Relaxed structures: Rb2NaNbOF5

In Rb2NaNbOF5, one F atom in 20 (4-fold site) was replaced by S or Cl. All runs used one cell of 40 atoms, in which the atoms and the lattice relaxed.

Rb2NaNbOF5 (I4mm), relaxed in HSE06:
{"group": "I4mm", "cell": {"a": 6.184, "c": 8.618}, "sites": [["F", "2a", 0, 0, 0.5173], ["F", "8c", 0.2349, 0.2349, 0.7391], ["Na", "2a", 0, 0, 0.2444], ["Nb", "2a", 0, 0, 0.7651], ["O", "2a", 0, 0, 0.9697], ["Rb", "4b", 0, 0.5, 0.0001]]}

S substituting for F (4-fold site) in Rb2NaNbOF5 (I4mm), 1 in 20, relaxed in r2SCAN:
40
Lattice="6.3631 -6.3631 -0.0107 -6.1282 -6.1282 0 -0.11 6.2382 -8.5607" pbc="T T T"
Rb 0.065 -3.135 -8.539
Rb 3.135 -0.065 -8.539
Rb -3.102 0.209 -8.445
Rb -0.209 3.102 -8.445
O 0.029 -6.157 -8.293
O -0.003 0.003 -8.34
Nb -0.004 0.004 -6.562
Nb 0.108 -6.236 -6.534
Na 3.176 -3.176 -6.354
Na -3.055 -3.073 -6.44
F -4.79 -1.339 -6.358
F -1.478 1.478 -6.409
F -1.355 -4.773 -6.281
F 1.575 -4.792 -6.314
F 4.792 -1.575 -6.314
F -1.462 -1.451 -6.345
F 1.458 -1.458 -6.306
F 1.451 1.462 -6.345
F -0.107 0.107 -4.461
F 0.11 -6.238 -4.396
Rb -2.981 -6.12 -4.359
Rb -0.008 -3.147 -4.359
Rb -3.102 0.042 -4.308
Rb -0.042 3.102 -4.308
O 3.373 -3.373 -4.054
O -3.073 -3.055 -4.046
Nb 3.256 -3.256 -2.283
Nb -3.099 -3.029 -2.272
F -1.308 -8.093 -2.099
F 1.819 -7.948 -2.068
Na 0.147 -6.276 -2.109
F 1.964 -4.821 -2.099
F -1.637 -4.491 -2.054
Na -0.151 0.151 -2.106
F 4.716 -4.716 -2.039
F -4.577 -4.409 -2.027
S 1.654 -1.654 -2.046
F -1.719 -1.551 -2.027
F 3.424 -3.424 -0.138
F -3.081 -3.047 -0.12

S substituting for F (4-fold site) in Rb2NaNbOF5 (I4mm), 1 in 20, relaxed in PBEsol:
40
Lattice="6.3732 -6.3732 -0.0105 -6.124 -6.124 0 -0.1173 6.2413 -8.5572" pbc="T T T"
Rb 0.057 -3.142 -8.551
Rb 3.142 -0.057 -8.551
Rb -3.118 0.213 -8.463
Rb -0.213 3.118 -8.463
O 0.03 -6.154 -8.28
O -0.003 0.003 -8.344
Nb -0.008 0.008 -6.564
Nb 0.11 -6.234 -6.517
Na -3.053 -3.071 -6.434
F -1.473 1.473 -6.427
F -1.342 -4.782 -6.255
F 1.568 -4.799 -6.304
Na 3.18 -3.181 -6.347
F 4.799 -1.568 -6.304
F -1.455 -1.437 -6.344
F 1.442 -1.442 -6.299
F -4.808 -1.316 -6.347
F 1.437 1.455 -6.344
F -0.117 0.117 -4.473
F 0.114 -6.238 -4.393
Rb -2.991 -6.126 -4.339
Rb 0.002 -3.133 -4.339
Rb -3.099 0.056 -4.303
Rb -0.056 3.099 -4.303
O 3.393 -3.393 -4.058
O -3.075 -3.049 -4.046
Nb 3.276 -3.276 -2.282
Nb -3.098 -3.026 -2.269
F -1.291 -8.104 -2.098
F 1.839 -7.963 -2.06
Na 0.158 -6.282 -2.106
F 1.98 -4.833 -2.098
F -1.647 -4.477 -2.053
Na -0.136 0.136 -2.099
F 4.735 -4.735 -2.038
F -4.564 -4.401 -2.023
S 1.667 -1.667 -2.044
F -1.723 -1.56 -2.023
F 3.444 -3.444 -0.145
F -3.077 -3.047 -0.127

S substituting for F (4-fold site) in Rb2NaNbOF5 (I4mm), 1 in 20, relaxed in r2SCAN+D3(BJ):
40
Lattice="6.3187 -6.3187 -0.0104 -6.0923 -6.0923 0 -0.106 6.1983 -8.509" pbc="T T T"
Rb 0.066 -3.111 -8.482
Rb 3.111 -0.066 -8.482
Rb -3.073 0.198 -8.391
Rb -0.198 3.073 -8.391
O 0.026 -6.119 -8.258
O -0.003 0.003 -8.295
Nb 0.107 -6.199 -6.501
Nb -0.001 0.001 -6.518
Na -3.042 -3.051 -6.401
F -1.474 1.474 -6.361
F 1.571 -4.758 -6.279
Na 3.155 -3.155 -6.321
F 4.758 -1.571 -6.279
F -1.456 -1.451 -6.302
F 1.459 -1.459 -6.267
F -4.747 -1.345 -6.325
F 1.451 1.456 -6.302
F -1.354 -4.739 -6.249
F 0.11 -6.202 -4.366
F -0.104 0.104 -4.421
Rb -2.958 -6.086 -4.332
Rb -0.006 -3.134 -4.332
Rb -3.087 0.038 -4.28
Rb -0.038 3.087 -4.28
O 3.343 -3.343 -4.039
O -3.053 -3.039 -4.033
Nb 3.226 -3.226 -2.269
Nb -3.079 -3.013 -2.26
F -1.305 -8.027 -2.085
F 1.796 -7.889 -2.057
Na 0.135 -6.228 -2.098
F 1.934 -4.787 -2.085
Na -0.156 0.156 -2.1
F 4.68 -4.68 -2.02
F -1.617 -4.475 -2.045
F -4.557 -4.389 -2.015
S 1.631 -1.631 -2.031
F -1.704 -1.536 -2.015
F 3.39 -3.39 -0.128
F -3.062 -3.031 -0.113

S substituting for F (4-fold site) in Rb2NaNbOF5 (I4mm), 1 in 20, relaxed in HSE06:
40
Lattice="6.4305 -6.4305 -0.0073 -6.1783 -6.1783 0 -0.1209 6.2992 -8.6317" pbc="T T T"
Rb 0.08 -3.166 -8.585
Rb 3.166 -0.08 -8.585
Rb -3.154 0.234 -8.503
Rb -0.234 3.154 -8.503
O -0.009 0.009 -8.411
O 0.036 -6.214 -8.321
Nb 0.107 -6.285 -6.569
Nb -0.013 0.013 -6.641
Na -3.081 -3.097 -6.495
F -1.494 1.494 -6.475
Na 3.204 -3.204 -6.391
F 1.455 -1.455 -6.371
F -1.479 -1.448 -6.414
F -4.856 -1.322 -6.398
F 1.448 1.479 -6.414
F -1.357 -4.821 -6.309
F 1.576 -4.835 -6.347
F 4.835 -1.576 -6.347
F -0.102 0.102 -4.529
F 0.115 -6.293 -4.428
Rb -3.044 -6.148 -4.415
Rb -0.03 -3.134 -4.415
Rb -3.118 0.033 -4.376
Rb -0.033 3.118 -4.376
O -3.107 -3.071 -4.051
O 3.412 -3.412 -4.047
Nb 3.303 -3.303 -2.295
Nb -3.127 -3.051 -2.289
F -1.317 -8.234 -2.115
F 1.863 -8.041 -2.077
Na 0.178 -6.356 -2.119
F 2.056 -4.862 -2.115
F 4.756 -4.756 -2.075
F -1.673 -4.505 -2.065
S 1.708 -1.708 -2.063
Na -0.145 0.145 -2.1
F -4.596 -4.44 -2.045
F -1.738 -1.582 -2.045
F 3.475 -3.475 -0.169
F -3.112 -3.067 -0.137

Cl substituting for F (4-fold site) in Rb2NaNbOF5 (I4mm), 1 in 20, relaxed in r2SCAN:
40
Lattice="6.3455 -6.3455 -0.0081 -6.1359 -6.1359 0 -0.0992 6.2352 -8.5365" pbc="T T T"
Rb 0.059 -3.108 -8.513
Rb 3.108 -0.059 -8.513
Rb -3.058 0.145 -8.439
Rb -0.145 3.058 -8.439
O 0.052 -6.188 -8.314
O 0.011 -0.011 -8.29
Nb 0.109 -6.244 -6.551
Nb 0.004 -0.004 -6.512
Na 3.174 -3.174 -6.356
Na -3.063 -3.073 -6.396
F -1.475 1.475 -6.376
F -1.363 -4.773 -6.313
F 1.577 -4.796 -6.321
F 4.796 -1.577 -6.321
F -1.455 -1.465 -6.299
F 1.468 -1.468 -6.254
F -4.769 -1.367 -6.347
F 1.465 1.455 -6.299
F 0.101 -6.236 -4.408
F -0.105 0.105 -4.407
Rb -2.93 -6.15 -4.341
Rb 0.014 -3.206 -4.341
Rb -6.167 -3.004 -4.29
Rb -3.132 0.031 -4.29
O 3.289 -3.289 -4.058
O -3.059 -3.077 -4.038
Nb 3.282 -3.282 -2.283
Nb -3.088 -3.048 -2.263
F -1.356 -7.983 -2.065
F 1.808 -7.944 -2.063
Na 0.13 -6.266 -2.095
F 1.847 -4.78 -2.065
Cl 1.573 -1.573 -2.081
Na -0.174 0.174 -2.11
F 4.703 -4.703 -1.97
F -1.619 -4.517 -2.043
F -4.573 -4.44 -2.022
F -1.696 -1.563 -2.022
F 3.256 -3.256 -0.135
F -3.072 -3.064 -0.119

Cl substituting for F (4-fold site) in Rb2NaNbOF5 (I4mm), 1 in 20, relaxed in PBEsol:
40
Lattice="6.3435 -6.3435 -0.007 -6.1318 -6.1318 0 -0.1011 6.2329 -8.5347" pbc="T T T"
Rb 0.056 -3.107 -8.52
Rb 3.107 -0.056 -8.52
Rb -3.067 0.153 -8.448
Rb -0.153 3.067 -8.448
O 0.054 -6.185 -8.307
O 0.01 -0.01 -8.294
Nb 0.105 -6.237 -6.54
Nb -0.001 0.001 -6.513
Na 3.17 -3.17 -6.35
Na -3.064 -3.068 -6.391
F -1.472 1.472 -6.389
F -1.358 -4.774 -6.301
F 1.566 -4.795 -6.312
F 4.795 -1.566 -6.312
F -1.451 -1.452 -6.298
F -4.779 -1.353 -6.334
F 1.452 1.451 -6.298
F 1.454 -1.454 -6.244
F 0.094 -6.226 -4.408
F -0.115 0.115 -4.417
Rb -2.937 -6.145 -4.334
Rb 0.013 -3.195 -4.334
Rb -6.165 -3.001 -4.29
Rb -3.131 0.033 -4.29
O 3.295 -3.295 -4.057
O -3.056 -3.076 -4.039
Nb 3.287 -3.287 -2.279
Nb -3.084 -3.048 -2.261
F -1.347 -7.999 -2.063
F 1.816 -7.948 -2.059
Na 0.133 -6.264 -2.091
F 1.867 -4.785 -2.063
Cl 1.586 -1.586 -2.082
Na -0.165 0.165 -2.105
F 4.704 -4.704 -1.963
F -1.622 -4.51 -2.038
F -4.559 -4.439 -2.018
F -1.693 -1.573 -2.018
F 3.257 -3.257 -0.144
F -3.069 -3.063 -0.124

Cl substituting for F (4-fold site) in Rb2NaNbOF5 (I4mm), 1 in 20, relaxed in r2SCAN+D3(BJ):
40
Lattice="6.3028 -6.3028 -0.0084 -6.1008 -6.1008 0 -0.0953 6.1961 -8.4881" pbc="T T T"
Rb 0.06 -3.088 -8.459
Rb 3.088 -0.06 -8.459
Rb -3.035 0.135 -8.391
Rb -0.135 3.035 -8.391
O 0.051 -6.152 -8.279
O 0.011 -0.011 -8.251
Nb 0.107 -6.208 -6.517
Nb 0.006 -0.006 -6.474
Na -3.045 -3.055 -6.361
F 1.572 -4.761 -6.286
F -1.363 -4.738 -6.283
Na 3.154 -3.154 -6.325
F 4.761 -1.572 -6.286
F -1.449 -1.465 -6.261
F -4.73 -1.371 -6.313
F 1.465 1.449 -6.261
F -1.471 1.471 -6.334
F 1.469 -1.469 -6.219
F 0.099 -6.2 -4.378
F -0.102 0.102 -4.373
Rb -2.912 -6.114 -4.315
Rb 0.013 -3.188 -4.315
Rb -6.128 -2.987 -4.264
Rb -3.114 0.027 -4.264
O 3.266 -3.266 -4.045
O -3.04 -3.061 -4.025
Nb 3.255 -3.255 -2.271
Nb -3.07 -3.031 -2.251
F -1.353 -7.923 -2.052
F 1.785 -7.885 -2.053
Na 0.122 -6.223 -2.086
F 1.822 -4.748 -2.052
Cl 1.555 -1.555 -2.071
Na -0.176 0.176 -2.102
F -1.602 -4.499 -2.033
F -4.554 -4.419 -2.011
F -1.682 -1.546 -2.011
F 4.671 -4.671 -1.947
F 3.225 -3.225 -0.127
F -3.055 -3.046 -0.112

Cl substituting for F (4-fold site) in Rb2NaNbOF5 (I4mm), 1 in 20, relaxed in HSE06:
40
Lattice="6.4208 -6.4208 -0.0068 -6.1858 -6.1858 0 -0.1128 6.2986 -8.605" pbc="T T T"
Rb 0.042 -3.138 -8.589
Rb 3.138 -0.042 -8.589
Rb -3.087 0.142 -8.511
Rb -0.142 3.087 -8.511
O 0.053 -6.239 -8.348
O 0.01 -0.01 -8.337
Nb 0.115 -6.301 -6.597
Nb 0 0 -6.57
F 1.581 -4.859 -6.369
Na 3.21 -3.21 -6.397
Na -3.086 -3.1 -6.438
F 4.859 -1.581 -6.369
F -1.457 -1.459 -6.355
F -4.843 -1.342 -6.399
F -1.476 1.476 -6.441
F 1.459 1.457 -6.355
F -1.348 -4.837 -6.339
F 1.458 -1.458 -6.304
F 0.114 -6.299 -4.455
F -0.11 0.11 -4.466
Rb -2.952 -6.232 -4.368
Rb 0.047 -3.234 -4.368
Rb -3.159 0.062 -4.327
Rb -0.062 3.159 -4.327
O 3.317 -3.317 -4.075
O -3.091 -3.095 -4.039
Nb 3.324 -3.324 -2.306
Nb -3.115 -3.071 -2.279
F -1.349 -8.077 -2.085
F 1.869 -8.055 -2.075
Na 0.167 -6.353 -2.102
F 1.891 -4.837 -2.085
F -1.665 -4.521 -2.056
Cl 1.603 -1.603 -2.086
Na -0.172 0.172 -2.114
F 4.758 -4.758 -2.02
F -4.583 -4.454 -2.041
F -1.732 -1.603 -2.041
F 3.31 -3.31 -0.153
F -3.099 -3.087 -0.138
